Crystal record: Lu2Ni2O5 (Pbam)

The starting structure is that of Nd2Cu2O5 (Pbam), with Cu replaced by Ni, and Nd replaced by Lu.

Method
VASP relaxed the atoms and the lattice in PBE+U, with PBE PAW potentials (O, Ni_pv, Lu_3), a 520 eV cutoff, Gaussian smearing of 0.05 eV, U = 6.2 eV on Ni d and 4×3×6 k-points along the computed cell's own vectors. r2SCAN was run once at that geometry, with no U, from the same starting spins. The spins are collinear and spin–orbit coupling is left out, so no moment has an orbital part. An atom's moment is the part within a sphere round it, so the atoms' moments needn't add up to the cell's. In a test, such moments on V to Ni lay typically 0.2 to 0.4 μB from measured ordered moments. In a test, a search of spin orders like the one below ended with antiparallel spins for three in four known antiferromagnets, and with parallel ones for seven in eight ferromagnets.

Computing times, on virtual CPUs of a shared Intel Xeon server
Method | k-points | Work | Runs | Total CPU time
PBE+U (VASP) | 4×3×6 | 1 cell of 18 atoms, relaxed | 8 | 2.5 h
r2SCAN (VASP) | 4×3×6 | 1 cell of 18 atoms, fixed geometry | 1 | 36 min
A total includes any relaxation, mostly from another method's geometry, and further runs for band edges, spin states, other properties or references, whose cells and meshes can differ.

A machine-learned potential finds that the relaxed structure, once disturbed, distorts and gains about 100 meV per atom or more. With the Lu_3 pseudopotential, Lu's bonds to O and F come out up to about 1% shorter than in all-electron runs with the same functional, and volumes up to 4% smaller. The PBE+U formation energy is against the pure elements, each relaxed by the same method but with no U on Ni. It includes the fitted corrections of Wang et al. (2021) that the Materials Project uses: −0.687 eV for each O and −2.541 eV for each Ni. In a test on known compounds, such values lay typically 0.05 eV per atom from measured enthalpies, and over 0.18 in one case of ten. It doesn't show whether the crystal is stable against other compounds.

Structure
The crystal is orthorhombic (Pbam). Its 18-atom cell in POSCAR format:
Lu2Ni2O5
1.0
6.0158 0 0
0 8.7356 0
0 0 3.8158
O Ni Lu
10 4 4
Direct
0.5 0.5 0
0 0 0
0.8675 0.6567 0
0.1325 0.3433 0
0.3675 0.8433 0
0.6325 0.1567 0
0.258 0.6175 0.5
0.742 0.3825 0.5
0.242 0.1175 0.5
0.758 0.8825 0.5
0.196 0.5925 0
0.804 0.4075 0
0.696 0.9075 0
0.304 0.0925 0
0.1474 0.8585 0.5
0.8526 0.1415 0.5
0.6474 0.6415 0.5
0.3526 0.3585 0.5

Spin moments in μB, in the same order of atoms:
PBE+U: 0.00 0.00 0.02 −0.02 0.02 −0.02 0.05 −0.05 −0.05 0.05 1.74 −1.74 1.74 −1.74 0.01 −0.01 0.01 −0.01
r2SCAN: 0.00 0.00 0.02 −0.02 0.02 −0.02 0.08 −0.08 −0.08 0.08 1.58 −1.58 1.58 −1.58 0.01 −0.01 0.01 −0.01

Results
Net spin moment of the 18-atom cell: PBE+U gives 0.00 μB, r2SCAN gives 0.00 μB
Formation energy: PBE+U gives −2.588 eV/atom
Volume: PBE+U gives 11.14 Å³ per atom

In PBE+U the state given has antiparallel spins that cancel, and a gap at the computed k-points. Its spins started with sizes of 3 μB on Ni. The crystal was first relaxed from a start with parallel spins, and two other patterns of signs were then tried at that geometry. The lower lay 47 meV per atom of Ni below the first state, so it was relaxed in its turn and is the one given. The first had parallel spins, with a net moment of 8.00 μB for this cell. An order that wasn't tried may lie lower. The relaxation kept the symmetry of the atoms and their starting spins. Any distortions of under 0.02 Å were then averaged out.